Relaxed structures from a DFT study of S on C's site in C (Fd-3m)

They can include metastable forms and reference structures, such as a clean host or a free molecule. Learned potentials proposed many of the starting structures, and made any amorphous part.

A periodic cell (C127S, charge +1, atomic moments summing to 0.5 μB), relaxed in r2SCAN:
128
Lattice="7.1195 -7.1195 0 7.1195 0 7.1195 0 -7.1195 7.1195" pbc="T T T"
C 4.889 -3.986 1.348
C 3.121 -2.235 1.339
C 1.381 -0.526 1.417
C 6.635 -5.633 1.493
C 4.005 -4.893 2.233
C 2.225 -3.123 2.23
C 7.559 -8.486 2.258
C 5.777 -6.657 2.268
C 6.679 -7.563 3.136
C 4.889 -5.777 3.14
C 8.46 -5.776 3.142
C 3.118 -4.006 3.119
C 1.338 -2.242 3.133
C 4.894 -2.223 3.114
C 3.121 -0.448 3.127
C 6.684 -3.975 3.15
C 7.562 -10.237 4.008
C 5.785 -8.456 4.015
C 9.345 -8.458 4.014
C 4.006 -6.675 4.012
C 7.568 -6.673 4.022
C 2.225 -4.895 4.002
C 5.786 -4.888 4.022
C 4.007 -3.117 4.008
C 6.679 -9.343 4.902
C 4.897 -7.565 4.903
C 8.461 -7.565 4.905
C 3.12 -5.786 4.89
C 6.678 -5.784 4.906
C 10.247 -5.788 4.904
C 1.338 -3.993 4.884
C 4.894 -4.011 4.902
C 8.462 -4.01 4.901
C 6.684 -2.258 4.867
C 3.118 -2.228 4.897
C 4.889 -0.457 4.877
C 7.558 -11.987 5.759
C 5.785 -10.23 5.789
C 9.344 -10.23 5.787
C 4.005 -8.457 5.788
C 7.568 -8.453 5.792
C 11.124 -8.461 5.784
C 2.232 -6.681 5.767
C 5.786 -6.676 5.792
C 9.353 -6.677 5.792
C 4.003 -4.899 5.791
C 7.571 -4.901 5.792
C 5.786 -3.13 5.78
C 6.635 -0.602 6.524
C 1.381 -5.709 6.599
C 6.679 -11.109 6.682
C 4.897 -9.342 6.68
C 8.461 -9.34 6.68
C 3.115 -7.566 6.679
C 6.678 -7.564 6.68
C 10.245 -7.566 6.679
C 4.896 -5.789 6.68
C 8.463 -5.789 6.681
C 12.039 -5.797 6.688
C 3.121 -3.999 6.677
C 6.678 -4.015 6.675
C 10.247 -4.012 6.68
C 8.461 -2.251 6.667
C 4.889 -2.248 6.669
C 12.896 -8.496 7.547
S 7.475 -13.796 7.569
C 5.777 -11.977 7.588
C 9.352 -11.995 7.572
C 4.005 -10.233 7.57
C 7.568 -10.223 7.572
C 11.125 -10.24 7.566
C 2.233 -8.478 7.564
C 5.786 -8.453 7.569
C 9.353 -8.453 7.568
C 4.001 -6.677 7.568
C 7.569 -6.677 7.568
C 11.138 -6.677 7.568
C 5.786 -4.9 7.567
C 9.353 -4.9 7.568
C 7.568 -3.13 7.564
C 12.04 -7.556 8.448
C 8.46 -11.103 8.469
C 6.678 -9.339 8.461
C 10.247 -9.341 8.457
C 4.896 -7.565 8.456
C 8.463 -7.564 8.456
C 3.114 -5.788 8.457
C 6.678 -5.789 8.456
C 10.245 -5.787 8.458
C 4.897 -4.012 8.456
C 8.461 -4.013 8.456
C 6.68 -2.244 8.454
C 11.124 -12.016 9.348
C 9.356 -10.226 9.35
C 12.905 -10.243 9.347
C 4.003 -8.454 9.345
C 7.571 -8.453 9.344
C 11.141 -8.451 9.342
C 5.786 -6.678 9.344
C 9.353 -6.677 9.344
C 7.568 -4.901 9.344
C 9.352 -13.793 9.37
C 7.574 -11.951 9.413
C 5.786 -10.223 9.356
C 10.242 -11.124 10.24
C 8.462 -9.344 10.235
C 12.023 -9.345 10.236
C 6.678 -7.57 10.23
C 10.247 -7.565 10.232
C 4.897 -5.789 10.233
C 8.461 -5.788 10.231
C 6.679 -4.011 10.234
C 11.125 -13.798 11.125
C 9.356 -12.014 11.139
C 12.904 -12.017 11.121
C 7.568 -10.236 11.128
C 11.132 -10.237 11.128
C 5.786 -8.465 11.114
C 9.356 -8.459 11.116
C 7.568 -6.681 11.114
C 12.023 -11.128 12.019
C 10.242 -9.349 12.015
C 8.46 -7.578 11.994
C 6.679 -5.791 12
C 7.574 -8.522 12.842
C 12.897 -13.816 12.868
C 11.141 -12.022 12.913
C 9.356 -10.248 12.905

A periodic cell (C127S, charge +2), relaxed in HSE06:
128
Lattice="7.1195 -7.1195 0 7.1195 0 7.1195 0 -7.1195 7.1195" pbc="T T T"
C 4.882 -3.991 1.338
C 3.129 -2.238 1.339
C 6.585 -5.697 1.422
C 1.424 -0.535 1.426
C 3.998 -4.893 2.225
C 2.225 -3.121 2.225
C 7.555 -8.484 2.254
C 5.754 -6.682 2.254
C 6.673 -7.566 3.128
C 4.882 -5.78 3.127
C 8.455 -5.784 3.127
C 3.116 -4.004 3.114
C 6.672 -3.991 3.127
C 1.341 -2.238 3.128
C 4.896 -2.224 3.114
C 3.129 -0.45 3.128
C 7.56 -10.234 4.003
C 5.78 -8.457 4.009
C 9.345 -8.455 4.011
C 4.004 -6.677 4.003
C 7.563 -6.674 4.013
C 2.225 -4.893 3.997
C 5.783 -4.893 4.01
C 4.005 -3.114 4.004
C 6.675 -9.342 4.895
C 4.896 -7.564 4.896
C 8.456 -7.565 4.898
C 3.129 -5.779 4.88
C 6.674 -5.784 4.898
C 10.233 -5.785 4.895
C 1.341 -3.99 4.88
C 4.896 -4.004 4.894
C 8.454 -4.006 4.895
C 3.117 -2.224 4.894
C 6.672 -2.237 4.88
C 4.882 -0.449 4.881
C 7.556 -11.983 5.753
C 5.78 -10.229 5.78
C 9.345 -10.227 5.782
C 4.007 -8.457 5.781
C 7.563 -8.452 5.785
C 11.118 -8.455 5.783
C 2.253 -6.68 5.753
C 5.785 -6.675 5.785
C 9.341 -6.673 5.785
C 4.01 -4.893 5.782
C 7.564 -4.896 5.785
C 5.783 -3.12 5.783
C 1.425 -5.693 6.582
C 6.585 -0.532 6.586
C 6.673 -11.11 6.672
C 4.896 -9.342 6.674
C 8.456 -9.34 6.673
C 3.128 -7.565 6.673
C 6.676 -7.563 6.675
C 10.231 -7.564 6.673
C 4.899 -5.783 6.673
C 8.454 -5.785 6.675
C 12 -5.782 6.672
C 3.13 -3.99 6.669
C 6.675 -4.008 6.673
C 10.233 -4.006 6.674
C 4.882 -2.238 6.67
C 8.455 -2.237 6.673
S 7.567 -13.793 7.563
C 5.754 -11.985 7.556
C 9.373 -11.984 7.569
C 4.003 -10.234 7.561
C 7.563 -10.226 7.563
C 11.123 -10.233 7.566
C 2.253 -8.484 7.558
C 5.785 -8.453 7.563
C 9.341 -8.452 7.564
C 12.873 -8.483 7.571
C 4.012 -6.674 7.563
C 7.563 -6.674 7.564
C 11.114 -6.674 7.563
C 5.785 -4.896 7.564
C 9.341 -4.895 7.563
C 7.563 -3.123 7.564
C 8.456 -11.111 8.454
C 6.675 -9.34 8.453
C 10.232 -9.342 8.453
C 4.899 -7.564 8.454
C 8.454 -7.563 8.453
C 12 -7.566 8.455
C 3.128 -5.783 8.454
C 6.676 -5.785 8.453
C 10.231 -5.783 8.454
C 4.896 -4.006 8.453
C 8.455 -4.008 8.454
C 6.673 -2.238 8.455
C 11.127 -12.011 9.346
C 5.783 -10.228 9.344
C 9.345 -10.229 9.346
C 12.899 -10.239 9.346
C 4.01 -8.455 9.345
C 7.563 -8.453 9.342
C 11.117 -8.457 9.347
C 5.785 -6.673 9.342
C 9.342 -6.674 9.341
C 7.563 -4.896 9.342
C 9.373 -13.788 9.373
C 7.569 -11.985 9.372
C 10.235 -11.123 10.234
C 8.454 -9.342 10.232
C 12.013 -9.345 10.235
C 6.675 -7.564 10.229
C 10.232 -7.563 10.232
C 4.896 -5.784 10.231
C 8.456 -5.784 10.229
C 6.675 -4.006 10.232
C 11.123 -13.791 11.123
C 9.345 -12.011 11.128
C 12.899 -12.01 11.118
C 7.565 -10.234 11.123
C 11.122 -10.234 11.123
C 5.783 -8.455 11.117
C 9.345 -8.457 11.119
C 7.563 -6.673 11.115
C 12.013 -11.123 12.012
C 10.235 -9.345 12.013
C 8.456 -7.564 12
C 6.673 -5.782 11.999
C 12.873 -13.785 12.874
C 11.117 -12.011 12.9
C 9.345 -10.238 12.901
C 7.569 -8.482 12.874

A periodic cell (C127S), relaxed in HSE06:
128
Lattice="7.1195 -7.1195 0 7.1195 0 7.1195 0 -7.1195 7.1195" pbc="T T T"
C 3.1 -2.221 1.335
C 4.882 -3.97 1.352
C 1.335 -0.499 1.395
C 6.657 -5.563 1.555
C 7.547 -8.472 2.249
C 4.001 -4.883 2.235
C 2.214 -3.115 2.228
C 5.784 -6.621 2.277
C 6.674 -7.547 3.135
C 4.882 -5.766 3.148
C 8.455 -5.758 3.149
C 3.107 -4 3.118
C 1.323 -2.232 3.128
C 4.882 -2.216 3.112
C 3.101 -0.439 3.118
C 6.678 -3.952 3.166
C 7.555 -10.23 4.007
C 9.333 -8.452 4.011
C 5.781 -8.445 4.013
C 3.995 -6.666 4.016
C 7.564 -6.662 4.023
C 2.213 -4.89 4.003
C 5.778 -4.877 4.028
C 3.995 -3.111 4.007
C 6.678 -2.27 4.848
C 6.672 -9.336 4.902
C 4.888 -7.557 4.903
C 8.455 -7.557 4.905
C 3.101 -5.783 4.896
C 6.671 -5.777 4.908
C 10.25 -5.784 4.907
C 1.324 -3.991 4.887
C 4.882 -4.006 4.902
C 8.462 -4.005 4.901
C 3.107 -2.222 4.896
C 4.882 -0.457 4.866
C 7.547 -11.989 5.766
C 5.781 -10.224 5.793
C 9.333 -10.227 5.786
C 11.12 -8.459 5.779
C 3.994 -8.448 5.789
C 7.562 -8.446 5.792
C 2.204 -6.678 5.776
C 5.777 -6.669 5.793
C 9.353 -6.672 5.792
C 3.987 -4.895 5.791
C 7.567 -4.895 5.791
C 5.778 -3.132 5.773
C 6.656 -0.659 6.459
C 1.335 -5.724 6.618
C 6.674 -11.103 6.691
C 4.888 -9.334 6.68
C 8.455 -9.332 6.681
C 3.094 -7.559 6.679
C 6.672 -7.558 6.68
C 10.249 -7.56 6.677
C 4.883 -5.783 6.679
C 8.461 -5.784 6.679
C 12.064 -5.803 6.699
C 3.1 -4 6.679
C 6.671 -4.013 6.672
C 10.25 -4.011 6.679
C 4.882 -2.252 6.662
C 8.455 -2.253 6.654
C 12.904 -8.501 7.517
S 7.337 -13.791 7.566
C 5.785 -11.96 7.617
C 9.323 -12 7.574
C 3.995 -10.221 7.572
C 7.563 -10.215 7.576
C 11.115 -10.239 7.561
C 2.203 -8.461 7.559
C 5.776 -8.445 7.568
C 9.353 -8.445 7.566
C 3.986 -6.67 7.567
C 7.565 -6.671 7.567
C 11.151 -6.671 7.567
C 5.777 -4.897 7.565
C 9.353 -4.896 7.567
C 7.563 -3.128 7.558
C 12.064 -7.539 8.435
C 6.675 -2.239 8.443
C 8.456 -11.088 8.479
C 6.671 -9.329 8.461
C 10.25 -9.331 8.454
C 4.882 -7.558 8.455
C 8.461 -7.558 8.454
C 3.094 -5.783 8.455
C 6.671 -5.784 8.454
C 10.249 -5.781 8.456
C 4.888 -4.007 8.453
C 8.456 -4.009 8.453
C 11.113 -12.013 9.344
C 9.358 -10.214 9.348
C 12.901 -10.238 9.34
C 3.987 -8.447 9.343
C 7.566 -8.447 9.342
C 11.151 -8.439 9.335
C 5.777 -6.673 9.341
C 9.353 -6.67 9.341
C 7.562 -4.896 9.342
C 9.323 -13.783 9.358
C 7.575 -11.908 9.448
C 5.778 -10.21 9.361
C 10.24 -11.117 10.24
C 8.462 -9.336 10.232
C 12.024 -9.337 10.232
C 6.671 -7.565 10.225
C 10.25 -7.558 10.226
C 4.888 -5.784 10.23
C 8.455 -5.785 10.228
C 6.672 -4.006 10.232
C 11.115 -13.796 11.118
C 9.358 -12.009 11.143
C 12.901 -12.016 11.12
C 7.566 -10.231 11.126
C 11.133 -10.23 11.126
C 5.779 -8.465 11.105
C 9.358 -8.452 11.11
C 7.564 -6.679 11.11
C 12.023 -11.124 12.02
C 10.24 -9.345 12.013
C 8.455 -7.583 11.984
C 6.674 -5.795 11.998
C 7.575 -8.552 12.804
C 12.904 -13.84 12.856
C 11.152 -12.022 12.918
C 9.358 -10.248 12.905

A periodic cell (C127S, charge -1, net moment 1 μB), relaxed in HSE06:
128
Lattice="7.1195 -7.1195 0 7.1195 0 7.1195 0 -7.1195 7.1195" pbc="T T T"
C 3.105 -2.222 1.331
C 4.874 -3.965 1.352
C 1.374 -0.494 1.386
C 6.624 -5.555 1.56
C 7.558 -8.456 2.231
C 3.997 -4.88 2.238
C 2.214 -3.112 2.227
C 5.778 -6.614 2.278
C 6.678 -7.541 3.123
C 8.456 -5.761 3.141
C 3.105 -3.999 3.119
C 1.323 -2.227 3.123
C 4.883 -2.215 3.111
C 3.103 -0.435 3.117
C 4.874 -5.765 3.152
C 6.678 -3.955 3.162
C 7.558 -10.231 4.007
C 9.333 -8.451 4.007
C 5.786 -8.443 4.008
C 3.995 -6.664 4.017
C 7.564 -6.661 4.016
C 2.214 -4.891 4.006
C 5.774 -4.876 4.027
C 3.995 -3.111 4.007
C 6.675 -9.337 4.9
C 4.892 -7.557 4.9
C 8.455 -7.557 4.902
C 3.103 -5.787 4.897
C 6.672 -5.776 4.904
C 10.248 -5.784 4.905
C 1.323 -3.995 4.891
C 4.883 -4.007 4.903
C 8.461 -4.005 4.899
C 6.678 -2.267 4.851
C 3.105 -2.223 4.895
C 4.874 -0.457 4.862
C 7.558 -12.005 5.783
C 5.786 -10.228 5.794
C 9.334 -10.23 5.787
C 11.117 -8.462 5.776
C 4 -8.45 5.788
C 7.563 -8.447 5.791
C 2.214 -6.674 5.783
C 5.78 -6.668 5.79
C 9.351 -6.672 5.791
C 3.99 -4.895 5.791
C 7.565 -4.893 5.789
C 5.775 -3.131 5.773
C 6.624 -0.668 6.454
C 1.374 -5.728 6.628
C 6.678 -11.113 6.697
C 4.892 -9.337 6.68
C 8.456 -9.335 6.681
C 3.104 -7.56 6.678
C 6.673 -7.558 6.679
C 10.247 -7.561 6.676
C 4.887 -5.783 6.679
C 8.46 -5.782 6.678
C 12.059 -5.805 6.701
C 3.105 -4 6.683
C 6.672 -4.009 6.671
C 10.248 -4.01 6.679
C 4.874 -2.257 6.662
C 8.457 -2.247 6.656
C 12.897 -8.503 7.511
S 7.259 -13.79 7.567
C 5.778 -11.958 7.622
C 9.335 -12.004 7.57
C 3.995 -10.222 7.573
C 7.564 -10.22 7.577
C 11.115 -10.24 7.56
C 2.216 -8.457 7.564
C 5.78 -8.447 7.569
C 9.351 -8.446 7.566
C 3.991 -6.671 7.567
C 7.566 -6.671 7.567
C 11.143 -6.671 7.567
C 5.78 -4.895 7.564
C 9.351 -4.895 7.568
C 7.565 -3.122 7.556
C 12.059 -7.536 8.432
C 6.678 -2.229 8.437
C 8.457 -11.094 8.477
C 6.672 -9.332 8.462
C 10.248 -9.332 8.454
C 4.887 -7.559 8.454
C 8.46 -7.559 8.456
C 3.104 -5.782 8.455
C 6.673 -5.784 8.454
C 10.247 -5.78 8.457
C 4.892 -4.005 8.454
C 8.455 -4.006 8.452
C 11.119 -12.012 9.346
C 9.356 -10.216 9.348
C 12.906 -10.233 9.339
C 3.99 -8.446 9.342
C 7.565 -8.448 9.345
C 11.146 -8.438 9.335
C 5.78 -6.674 9.343
C 9.351 -6.669 9.342
C 7.564 -4.895 9.343
C 9.334 -13.787 9.351
C 7.568 -11.916 9.439
C 5.774 -10.211 9.361
C 10.241 -11.117 10.24
C 8.461 -9.337 10.234
C 12.025 -9.335 10.23
C 6.672 -7.566 10.229
C 10.248 -7.558 10.228
C 4.892 -5.784 10.233
C 8.455 -5.785 10.232
C 6.675 -4.006 10.233
C 11.115 -13.797 11.117
C 9.356 -12.01 11.139
C 12.905 -12.018 11.125
C 7.562 -10.231 11.126
C 11.135 -10.23 11.127
C 5.774 -8.466 11.107
C 9.356 -8.451 11.113
C 7.564 -6.681 11.117
C 12.024 -11.126 12.022
C 10.241 -9.344 12.013
C 8.456 -7.581 11.992
C 6.678 -5.801 12.011
C 7.568 -8.545 12.814
C 12.897 -13.847 12.855
C 11.147 -12.023 12.918
C 9.356 -10.245 12.905

A periodic cell (C127S, charge -2), relaxed in HSE06:
128
Lattice="7.1195 -7.1195 0 7.1195 0 7.1195 0 -7.1195 7.1195" pbc="T T T"
C 3.108 -2.224 1.327
C 4.868 -3.963 1.351
C 1.405 -0.505 1.386
C 6.608 -5.547 1.562
C 7.564 -8.448 2.223
C 3.995 -4.88 2.238
C 2.216 -3.112 2.226
C 5.777 -6.612 2.273
C 6.68 -7.536 3.11
C 8.455 -5.762 3.135
C 3.104 -4 3.118
C 1.327 -2.225 3.119
C 4.884 -2.216 3.111
C 3.104 -0.433 3.116
C 4.868 -5.762 3.154
C 6.676 -3.957 3.159
C 7.562 -10.23 4.007
C 5.788 -8.441 4.004
C 9.333 -8.45 4.006
C 3.995 -6.663 4.016
C 7.565 -6.66 4.01
C 2.215 -4.891 4.008
C 5.772 -4.877 4.026
C 3.994 -3.111 4.008
C 6.675 -9.337 4.898
C 4.893 -7.558 4.897
C 8.454 -7.556 4.899
C 3.104 -5.79 4.899
C 6.672 -5.777 4.902
C 10.247 -5.782 4.903
C 1.327 -3.997 4.894
C 4.884 -4.007 4.903
C 8.46 -4.004 4.899
C 6.677 -2.265 4.855
C 3.102 -2.222 4.896
C 4.869 -0.46 4.861
C 7.563 -12.012 5.792
C 5.789 -10.23 5.795
C 9.334 -10.23 5.788
C 11.114 -8.462 5.776
C 4.002 -8.45 5.787
C 7.565 -8.448 5.788
C 2.222 -6.669 5.788
C 5.781 -6.668 5.789
C 9.352 -6.672 5.788
C 3.991 -4.893 5.792
C 7.564 -4.893 5.787
C 5.771 -3.131 5.773
C 6.608 -0.674 6.452
C 1.401 -5.721 6.629
C 6.679 -11.121 6.7
C 4.894 -9.339 6.679
C 8.455 -9.336 6.682
C 3.11 -7.559 6.68
C 6.675 -7.558 6.678
C 10.245 -7.56 6.678
C 4.89 -5.781 6.678
C 8.46 -5.782 6.677
C 12.055 -5.806 6.702
C 3.107 -3.998 6.687
C 6.672 -4.008 6.672
C 10.247 -4.01 6.678
C 4.869 -2.259 6.662
C 8.455 -2.247 6.657
C 12.898 -8.5 7.511
S 7.219 -13.789 7.566
C 5.777 -11.96 7.623
C 9.344 -12.006 7.565
C 3.996 -10.224 7.574
C 7.564 -10.223 7.577
C 11.116 -10.237 7.559
C 2.226 -8.457 7.567
C 5.781 -8.448 7.569
C 9.352 -8.448 7.566
C 3.992 -6.67 7.567
C 7.566 -6.671 7.567
C 11.137 -6.671 7.567
C 5.781 -4.893 7.564
C 9.351 -4.894 7.568
C 7.564 -3.12 7.556
C 12.055 -7.534 8.431
C 6.68 -2.22 8.433
C 8.456 -11.096 8.476
C 6.672 -9.333 8.461
C 10.247 -9.333 8.455
C 4.89 -7.56 8.455
C 8.46 -7.56 8.456
C 3.108 -5.783 8.454
C 6.674 -5.784 8.455
C 10.245 -5.782 8.456
C 4.893 -4.002 8.454
C 8.455 -4.005 8.452
C 9.342 -13.794 9.346
C 11.123 -12.012 9.345
C 9.353 -10.217 9.348
C 12.909 -10.231 9.337
C 3.992 -8.448 9.342
C 7.564 -8.449 9.346
C 11.142 -8.438 9.335
C 5.781 -6.674 9.345
C 9.351 -6.669 9.345
C 7.564 -4.894 9.345
C 7.562 -11.919 9.434
C 5.772 -10.211 9.359
C 10.242 -11.118 10.238
C 8.46 -9.337 10.236
C 12.026 -9.335 10.229
C 6.672 -7.566 10.232
C 10.247 -7.559 10.229
C 4.893 -5.784 10.237
C 8.454 -5.784 10.235
C 6.676 -4.004 10.235
C 11.115 -13.799 11.118
C 9.352 -12.01 11.136
C 12.908 -12.02 11.129
C 7.558 -10.231 11.126
C 11.136 -10.231 11.126
C 5.771 -8.466 11.108
C 9.353 -8.45 11.117
C 7.564 -6.681 11.121
C 12.026 -11.127 12.023
C 10.242 -9.344 12.014
C 8.454 -7.579 11.998
C 6.681 -5.805 12.023
C 7.562 -8.542 12.819
C 12.897 -13.848 12.86
C 11.142 -12.024 12.917
C 9.354 -10.243 12.906

A periodic cell (C127S, charge +2), relaxed in DD-RSH-CAM:
128
Lattice="7.1195 -7.1195 0 7.1195 0 7.1195 0 -7.1195 7.1195" pbc="T T T"
C 4.882 -3.991 1.338
C 3.129 -2.238 1.339
C 6.585 -5.697 1.423
C 1.425 -0.536 1.426
C 3.998 -4.893 2.225
C 2.225 -3.121 2.225
C 7.555 -8.484 2.255
C 5.753 -6.683 2.254
C 6.674 -7.566 3.129
C 4.882 -5.78 3.127
C 8.455 -5.784 3.127
C 3.117 -4.004 3.114
C 6.672 -3.991 3.127
C 1.341 -2.238 3.128
C 4.896 -2.224 3.114
C 3.129 -0.45 3.128
C 7.56 -10.234 4.003
C 5.779 -8.457 4.009
C 9.345 -8.455 4.011
C 4.003 -6.677 4.003
C 7.563 -6.674 4.013
C 2.225 -4.893 3.997
C 5.783 -4.893 4.01
C 4.005 -3.114 4.004
C 6.675 -9.342 4.895
C 4.896 -7.564 4.896
C 8.456 -7.565 4.898
C 3.13 -5.779 4.879
C 6.674 -5.784 4.898
C 10.233 -5.785 4.895
C 1.341 -3.99 4.88
C 4.896 -4.004 4.894
C 8.454 -4.006 4.895
C 3.117 -2.224 4.894
C 6.672 -2.237 4.88
C 4.882 -0.449 4.881
C 7.555 -11.983 5.753
C 5.78 -10.229 5.78
C 9.345 -10.227 5.782
C 4.007 -8.457 5.781
C 7.562 -8.452 5.785
C 11.117 -8.455 5.783
C 2.253 -6.68 5.753
C 5.785 -6.675 5.785
C 9.341 -6.673 5.785
C 4.01 -4.893 5.782
C 7.564 -4.896 5.785
C 5.783 -3.12 5.783
C 1.426 -5.692 6.581
C 6.585 -0.532 6.586
C 6.673 -11.11 6.672
C 4.896 -9.342 6.674
C 8.456 -9.34 6.673
C 3.128 -7.565 6.673
C 6.676 -7.563 6.675
C 10.231 -7.564 6.673
C 4.9 -5.783 6.673
C 8.454 -5.785 6.675
C 12 -5.782 6.672
C 3.13 -3.99 6.669
C 6.675 -4.008 6.673
C 10.233 -4.006 6.674
C 4.882 -2.238 6.67
C 8.455 -2.237 6.673
S 7.567 -13.793 7.563
C 5.754 -11.985 7.556
C 9.373 -11.983 7.569
C 4.003 -10.234 7.561
C 7.563 -10.226 7.563
C 11.123 -10.233 7.566
C 2.253 -8.484 7.558
C 5.784 -8.452 7.563
C 9.341 -8.452 7.564
C 12.873 -8.483 7.571
C 4.012 -6.674 7.563
C 7.563 -6.674 7.564
C 11.114 -6.674 7.563
C 5.785 -4.896 7.564
C 9.341 -4.895 7.563
C 7.563 -3.123 7.564
C 8.456 -11.111 8.454
C 6.675 -9.34 8.453
C 10.232 -9.342 8.453
C 4.9 -7.564 8.454
C 8.454 -7.563 8.453
C 12 -7.566 8.455
C 3.129 -5.783 8.454
C 6.676 -5.785 8.453
C 10.231 -5.783 8.454
C 4.896 -4.006 8.453
C 8.456 -4.008 8.454
C 6.673 -2.239 8.455
C 11.127 -12.011 9.346
C 5.783 -10.228 9.344
C 9.345 -10.229 9.346
C 12.899 -10.239 9.346
C 4.01 -8.455 9.345
C 7.563 -8.453 9.341
C 11.117 -8.457 9.347
C 5.785 -6.673 9.342
C 9.341 -6.674 9.341
C 7.562 -4.896 9.342
C 9.373 -13.788 9.374
C 7.569 -11.985 9.372
C 10.235 -11.123 10.234
C 8.454 -9.342 10.232
C 12.013 -9.345 10.235
C 6.675 -7.564 10.229
C 10.232 -7.563 10.232
C 4.896 -5.785 10.231
C 8.456 -5.784 10.229
C 6.675 -4.006 10.232
C 11.123 -13.791 11.123
C 9.345 -12.011 11.128
C 12.899 -12.01 11.118
C 7.565 -10.234 11.123
C 11.121 -10.234 11.123
C 5.783 -8.455 11.117
C 9.345 -8.457 11.119
C 7.563 -6.673 11.115
C 12.013 -11.123 12.012
C 10.235 -9.345 12.013
C 8.456 -7.564 11.999
C 6.673 -5.782 11.999
C 12.873 -13.785 12.874
C 11.117 -12.011 12.9
C 9.345 -10.238 12.901
C 7.569 -8.482 12.874

A periodic cell (C127S), relaxed in DD-RSH-CAM:
128
Lattice="7.1195 -7.1195 0 7.1195 0 7.1195 0 -7.1195 7.1195" pbc="T T T"
C 3.101 -2.221 1.335
C 4.883 -3.971 1.352
C 1.337 -0.499 1.395
C 6.658 -5.565 1.552
C 7.547 -8.471 2.248
C 4.001 -4.883 2.235
C 2.214 -3.115 2.228
C 5.784 -6.622 2.277
C 6.674 -7.547 3.135
C 4.883 -5.766 3.148
C 8.455 -5.758 3.149
C 3.108 -4 3.118
C 1.324 -2.232 3.128
C 4.883 -2.216 3.112
C 3.101 -0.439 3.118
C 6.679 -3.952 3.166
C 7.555 -10.23 4.007
C 9.333 -8.452 4.011
C 5.781 -8.445 4.013
C 3.995 -6.666 4.016
C 7.563 -6.662 4.023
C 2.213 -4.89 4.003
C 5.778 -4.877 4.028
C 3.995 -3.111 4.007
C 6.679 -2.27 4.848
C 6.672 -9.336 4.902
C 4.889 -7.557 4.903
C 8.455 -7.557 4.905
C 3.101 -5.783 4.896
C 6.671 -5.777 4.908
C 10.249 -5.784 4.907
C 1.324 -3.991 4.887
C 4.883 -4.006 4.902
C 8.461 -4.005 4.902
C 3.108 -2.222 4.896
C 4.883 -0.456 4.867
C 7.547 -11.989 5.766
C 5.781 -10.224 5.793
C 9.333 -10.227 5.786
C 11.12 -8.459 5.779
C 3.994 -8.448 5.789
C 7.562 -8.446 5.792
C 2.204 -6.679 5.776
C 5.777 -6.669 5.793
C 9.353 -6.672 5.792
C 3.987 -4.895 5.791
C 7.566 -4.895 5.791
C 5.778 -3.132 5.773
C 6.657 -0.657 6.461
C 1.337 -5.724 6.618
C 6.674 -11.103 6.691
C 4.888 -9.334 6.68
C 8.455 -9.332 6.681
C 3.094 -7.559 6.679
C 6.672 -7.558 6.68
C 10.249 -7.56 6.677
C 4.883 -5.783 6.679
C 8.461 -5.784 6.679
C 12.063 -5.803 6.699
C 3.101 -4 6.679
C 6.671 -4.013 6.672
C 10.25 -4.011 6.679
C 4.883 -2.252 6.662
C 8.455 -2.253 6.654
C 12.903 -8.501 7.518
S 7.339 -13.791 7.566
C 5.784 -11.961 7.616
C 9.323 -12 7.574
C 3.996 -10.222 7.572
C 7.563 -10.215 7.575
C 11.115 -10.239 7.561
C 2.204 -8.461 7.559
C 5.776 -8.445 7.568
C 9.353 -8.445 7.566
C 3.986 -6.671 7.567
C 7.565 -6.671 7.567
C 11.151 -6.671 7.567
C 5.777 -4.897 7.565
C 9.353 -4.896 7.567
C 7.563 -3.128 7.558
C 12.063 -7.539 8.435
C 6.675 -2.239 8.443
C 8.456 -11.089 8.479
C 6.671 -9.329 8.461
C 10.249 -9.331 8.454
C 4.883 -7.558 8.454
C 8.461 -7.558 8.454
C 3.094 -5.783 8.455
C 6.671 -5.784 8.454
C 10.249 -5.781 8.456
C 4.888 -4.007 8.453
C 8.456 -4.009 8.453
C 11.113 -12.013 9.345
C 9.357 -10.214 9.348
C 12.901 -10.237 9.34
C 3.988 -8.447 9.343
C 7.566 -8.447 9.342
C 11.151 -8.44 9.335
C 5.777 -6.672 9.341
C 9.353 -6.67 9.341
C 7.561 -4.896 9.342
C 9.323 -13.783 9.358
C 7.574 -11.909 9.447
C 5.778 -10.21 9.361
C 10.24 -11.117 10.24
C 8.461 -9.336 10.232
C 12.024 -9.337 10.233
C 6.671 -7.565 10.225
C 10.249 -7.558 10.226
C 4.888 -5.784 10.231
C 8.455 -5.785 10.228
C 6.672 -4.006 10.232
C 11.115 -13.796 11.118
C 9.357 -12.009 11.143
C 12.901 -12.016 11.12
C 7.565 -10.231 11.126
C 11.132 -10.23 11.126
C 5.779 -8.465 11.106
C 9.357 -8.452 11.11
C 7.563 -6.679 11.11
C 12.023 -11.124 12.02
C 10.24 -9.345 12.013
C 8.455 -7.583 11.984
C 6.675 -5.795 11.999
C 7.574 -8.552 12.805
C 12.904 -13.839 12.857
C 11.151 -12.022 12.917
C 9.357 -10.247 12.905
